Relaxed structures: La2PtPdP2

In La2PtPdP2, every La atom was replaced by Y or Nd. Each began in the structure of La2PtPdP2, and the atoms and the lattice relaxed within its symmetry.

La2PtPdP2 (P-6m2), relaxed in PBEsol (our DFT code):
{"group": "P-6m2", "cell": {"a": 4.205, "c": 8.025}, "sites": [["La", "2i", "2/3", "1/3", 0.2492], ["P", "1b", 0, 0, 0.5], ["P", "1c", "1/3", "2/3", 0], ["Pd", "1a", 0, 0, 0], ["Pt", "1d", "1/3", "2/3", 0.5]]}

La2PtPdP2 (P-6m2), relaxed in mBEEF (VASP):
{"group": "P-6m2", "cell": {"a": 4.214, "c": 8.126}, "sites": [["La", "2i", "2/3", "1/3", 0.25], ["P", "1b", 0, 0, 0.5], ["P", "1c", "1/3", "2/3", 0], ["Pd", "1a", 0, 0, 0], ["Pt", "1d", "1/3", "2/3", 0.5]]}

Y2PtPdP2 (P-6m2), relaxed in r2SCAN (VASP):
{"group": "P-6m2", "cell": {"a": 4.121, "c": 7.711}, "sites": [["P", "1b", 0, 0, 0.5], ["P", "1c", "1/3", "2/3", 0], ["Pd", "1a", 0, 0, 0], ["Pt", "1d", "1/3", "2/3", 0.5], ["Y", "2i", "2/3", "1/3", 0.2495]]}

Y2PtPdP2 (P-6m2), relaxed in mBEEF (VASP):
{"group": "P-6m2", "cell": {"a": 4.093, "c": 7.776}, "sites": [["P", "1b", 0, 0, 0.5], ["P", "1c", "1/3", "2/3", 0], ["Pd", "1a", 0, 0, 0], ["Pt", "1d", "1/3", "2/3", 0.5], ["Y", "2i", "2/3", "1/3", 0.25]]}

Nd2PtPdP2 (P-6m2), held on the lattice of La2PtPdP2, spin-polarized, relaxed in PBEsol (our DFT code):
{"group": "P-6m2", "cell": {"a": 4.205, "c": 8.025}, "sites": [["Nd", "2i", "2/3", "1/3", 0.2498], ["P", "1b", 0, 0, 0.5], ["P", "1c", "1/3", "2/3", 0], ["Pd", "1a", 0, 0, 0], ["Pt", "1d", "1/3", "2/3", 0.5]]}

Nd2PtPdP2 (P-6m2), held on the lattice of La2PtPdP2, spin-polarized, relaxed in r2SCAN (VASP):
{"group": "P-6m2", "cell": {"a": 4.245, "c": 8.128}, "sites": [["Nd", "2i", "2/3", "1/3", 0.2501], ["P", "1b", 0, 0, 0.5], ["P", "1c", "1/3", "2/3", 0], ["Pd", "1a", 0, 0, 0], ["Pt", "1d", "1/3", "2/3", 0.5]]}

Nd2PtPdP2 (P-6m2), held on the lattice of La2PtPdP2, spin-polarized, relaxed in mBEEF (VASP):
{"group": "P-6m2", "cell": {"a": 4.214, "c": 8.126}, "sites": [["Nd", "2i", "2/3", "1/3", 0.2506], ["P", "1b", 0, 0, 0.5], ["P", "1c", "1/3", "2/3", 0], ["Pd", "1a", 0, 0, 0], ["Pt", "1d", "1/3", "2/3", 0.5]]}
